Crystal record: SrSc2NiO5 (I4/mcm)

The starting structure is that of BaLa2ZnO5 (I4/mcm), with Zn replaced by Ni, Ba replaced by Sr, and La replaced by Sc.

Method
VASP relaxed the atoms and the lattice in PBE+U, with PBE PAW potentials (O, Sc_sv, Ni_pv, Sr_sv), a 520 eV cutoff, Gaussian smearing of 0.05 eV, U = 6.2 eV on Ni d and 5×5×5 k-points along the computed cell's own vectors. r2SCAN was run once at that geometry, with no U, from the same starting spins. The spins are collinear and spin–orbit coupling is left out, so no moment has an orbital part. An atom's moment is the part within a sphere round it, so the atoms' moments needn't add up to the cell's. In a test, such moments on V to Ni lay typically 0.2 to 0.4 μB from measured ordered moments. In a test, a search of spin orders like the one below ended with antiparallel spins for three in four known antiferromagnets, and with parallel ones for seven in eight ferromagnets.

Computing times, on virtual CPUs of a shared server
Method | k-points | Work | Runs | Total CPU time
PBE+U (VASP) | 5×5×5 | 1 cell of 18 atoms, relaxed | 3 | 59 min
r2SCAN (VASP) | 5×5×5 | 1 cell of 18 atoms, fixed geometry | 1 | 53 min
A total includes any relaxation, mostly from another method's geometry, and further runs for band edges, spin states, other properties or references, whose cells and meshes can differ.

A machine-learned potential finds that the relaxed structure, once disturbed, distorts and gains about 12 meV per atom or more. The PBE+U formation energy is against the pure elements, each relaxed by the same method but with no U on Ni. It includes the fitted corrections of Wang et al. (2021) that the Materials Project uses: −0.687 eV for each O and −2.541 eV for each Ni. In a test on known compounds, such values lay typically 0.05 eV per atom from measured enthalpies, and over 0.18 in one case of ten. It doesn't show whether the crystal is stable against other compounds.

Structure
The crystal is tetragonal, I4/mcm (No. 140), with a = 6.140 Å, c = 11.212 Å. These and the sites are of the conventional cell, and the computed one has 18 atoms.

Element | Site | Position | Spin moment in PBE+U (μB) | Spin moment in r2SCAN (μB)
O | 16l | 0.1479, 0.3521, 0.1242 | 0.06 | 0.10
O | 4c | 0, 0, 0 | 0.01 | 0.02
Sc | 8h | 0.3223, 0.1777, 0 | 0.02 | 0.02
Ni | 4b | 0, 1/2, 1/4 | 1.69 | 1.52
Sr | 4a | 0, 0, 1/4 | 0.00 | 0.00

Results
Net spin moment of the 18-atom cell: PBE+U gives 4.00 μB, r2SCAN gives 4.00 μB
Formation energy: PBE+U gives −3.007 eV/atom
Volume: PBE+U gives 11.74 Å³ per atom

In PBE+U the state given has parallel spins, and a gap at the computed k-points. Its spins started with sizes of 3 μB on Ni. The crystal was first relaxed from a start with parallel spins, and one other pattern of signs was then tried at that geometry. The first state is the one given. The other had antiparallel spins that cancel, and lay within 1 meV per atom of Ni of it, above or below. So small a difference leaves the true order open. The relaxation kept the symmetry of the atoms and their starting spins. Any distortions of under 0.02 Å were then averaged out.